Relaxed structures: ZrTaMoSi6

In ZrTaMoSi6, every Mo atom was replaced by Ti, V or Nb. Each began in the structure of ZrTaMoSi6, and the atoms and the lattice relaxed within its symmetry.

ZrTaMoSi6 (P2), relaxed in BLYP (VASP):
{"group": "P2", "cell": {"a": 4.905, "b": 6.698, "c": 4.937, "beta": 119.24}, "sites": [["Mo", "1c", 0.5, 0.4985, 0], ["Si", "2e", 0.1558, 0.1711, 0.8472], ["Si", "2e", 0.1577, 0.5041, 0.3247], ["Si", "2e", 0.321, 0.825, 0.1538], ["Ta", "1b", 0, 0.837, 0.5], ["Zr", "1d", 0.5, 0.1641, 0.5]]}

ZrTaMoSi6 (P2), relaxed in SCAN (VASP):
{"group": "P2", "cell": {"a": 4.779, "b": 6.569, "c": 4.801, "beta": 119.31}, "sites": [["Mo", "1c", 0.5, 0.4989, 0], ["Si", "2e", 0.1558, 0.1705, 0.847], ["Si", "2e", 0.1568, 0.5042, 0.3238], ["Si", "2e", 0.3198, 0.8253, 0.1534], ["Ta", "1b", 0, 0.8368, 0.5], ["Zr", "1d", 0.5, 0.1642, 0.5]]}

ZrTaTiSi6 (P2), relaxed in PBEsol (our DFT code):
{"group": "P2", "cell": {"a": 4.785, "b": 6.657, "c": 4.799, "beta": 119.58}, "sites": [["Si", "2e", 0.1565, 0.5035, 0.3173], ["Si", "2e", 0.162, 0.1695, 0.8426], ["Si", "2e", 0.3266, 0.8271, 0.1584], ["Ta", "1b", 0, 0.8343, 0.5], ["Ti", "1c", 0.5, 0.5002, 0], ["Zr", "1d", 0.5, 0.1654, 0.5]]}

ZrTaTiSi6 (P2), relaxed in BLYP (VASP):
{"group": "P2", "cell": {"a": 4.934, "b": 6.782, "c": 4.948, "beta": 119.46}, "sites": [["Si", "2e", 0.1539, 0.5049, 0.3132], ["Si", "2e", 0.1604, 0.1687, 0.8437], ["Si", "2e", 0.3292, 0.8265, 0.1593], ["Ta", "1b", 0, 0.8343, 0.5], ["Ti", "1c", 0.5, 0.4997, 0], ["Zr", "1d", 0.5, 0.1659, 0.5]]}

ZrTaTiSi6 (P2), relaxed in SCAN (VASP):
{"group": "P2", "cell": {"a": 4.811, "b": 6.653, "c": 4.819, "beta": 119.48}, "sites": [["Si", "2e", 0.1538, 0.5048, 0.3143], ["Si", "2e", 0.1594, 0.1684, 0.8433], ["Si", "2e", 0.3264, 0.8269, 0.1582], ["Ta", "1b", 0, 0.8343, 0.5], ["Ti", "1c", 0.5, 0.4998, 0], ["Zr", "1d", 0.5, 0.1658, 0.5]]}

ZrTaVSi6 (P2), relaxed in BLYP (VASP):
{"group": "P2", "cell": {"a": 4.873, "b": 6.693, "c": 4.921, "beta": 119.26}, "sites": [["Si", "2e", 0.1569, 0.5047, 0.3208], ["Si", "2e", 0.1609, 0.174, 0.8484], ["Si", "2e", 0.3267, 0.8214, 0.1546], ["Ta", "1b", 0, 0.8361, 0.5], ["V", "1c", 0.5, 0.4995, 0], ["Zr", "1d", 0.5, 0.1641, 0.5]]}

ZrTaVSi6 (P2), relaxed in SCAN (VASP):
{"group": "P2", "cell": {"a": 4.746, "b": 6.556, "c": 4.784, "beta": 119.3}, "sites": [["Si", "2e", 0.1563, 0.5047, 0.3216], ["Si", "2e", 0.1607, 0.1738, 0.8482], ["Si", "2e", 0.3253, 0.8213, 0.1538], ["Ta", "1b", 0, 0.8363, 0.5], ["V", "1c", 0.5, 0.4996, 0], ["Zr", "1d", 0.5, 0.1644, 0.5]]}

ZrTaNbSi6 (P2), relaxed in BLYP (VASP):
{"group": "P2", "cell": {"a": 4.964, "b": 6.784, "c": 4.965, "beta": 119.53}, "sites": [["Nb", "1c", 0.5, 0.4993, 0], ["Si", "2e", 0.155, 0.1664, 0.8458], ["Si", "2e", 0.1592, 0.5054, 0.3238], ["Si", "2e", 0.323, 0.8281, 0.1584], ["Ta", "1b", 0, 0.8349, 0.5], ["Zr", "1d", 0.5, 0.166, 0.5]]}

ZrTaNbSi6 (P2), relaxed in SCAN (VASP):
{"group": "P2", "cell": {"a": 4.834, "b": 6.651, "c": 4.834, "beta": 119.52}, "sites": [["Nb", "1b", 0, 0.5007, 0.5], ["Si", "2e", 0.1546, 0.8337, 0.845], ["Si", "2e", 0.1576, 0.1718, 0.3223], ["Si", "2e", 0.3227, 0.4946, 0.1578], ["Ta", "1c", 0.5, 0.1652, 0], ["Zr", "1d", 0.5, 0.8339, 0.5]]}
